Crystal record: BeAu4S6 (R-3m)

BeAu4S6 was derived from BeCu4O6 (R-3m; itself made from MgAg4O6 by substitution) by replacing Cu by Au, then replacing O by S.

We optimised the atoms and lattice with plane-wave PBE in Quantum ESPRESSO, keeping the symmetry. For comparison we relaxed it with the machine-learned potential MACE-MPA-0.

Computing times, on virtual CPUs of a shared server
Method | k-points | One run
PBE (Quantum ESPRESSO) | 5×5×5 | 2 min on 4 CPUs
MACE-MPA-0 | n/a | under 1 s on 1 CPU
One run is the wall time to compute the 11-atom cell from scratch, at fixed geometry with those k-points, plus any analysis of its bands, orbitals and charges, which differs between methods.

A machine-learned potential finds that this structure, once disturbed, distorts and gains at least 80 meV per atom. The density of states is a broadened average over interpolated bands, and can be 20% or more from the value at the Fermi level itself. The formation energy's elemental references include the S8 molecule.

Property | Method and value
Formation energy (eV/atom) | PBE gives −0.062, MACE-MPA-0 gives −0.032
Volume per atom (Å³) | PBE gives 23.51, MACE-MPA-0 gives 23.06
Density of states within 0.4 eV of E_F (states/eV per atom) | PBE gives 0.32

It has no band gap in PBE, and the states at the Fermi level are mainly S p and Au d.

At 0 K, MACE-MPA-0 finds it unstable, with imaginary vibration at the zone centre (down to 200i cm⁻¹).

The crystal is trigonal (R-3m). Its primitive cell in POSCAR format:
BeAu4S6
1.0
3.7513 2.1658 5.3047
-3.7513 2.1658 5.3047
0 -4.3317 5.3047
Be S Au
1 6 4
Direct
0.5 0.5 0.5
0.7336 0.7336 0.3004
0.7336 0.3004 0.7336
0.2664 0.6996 0.2664
0.2664 0.2664 0.6996
0.3004 0.7336 0.7336
0.6996 0.2664 0.2664
0 0.5 0.5
0.5 0.5 0
0.5 0 0.5
0 0 0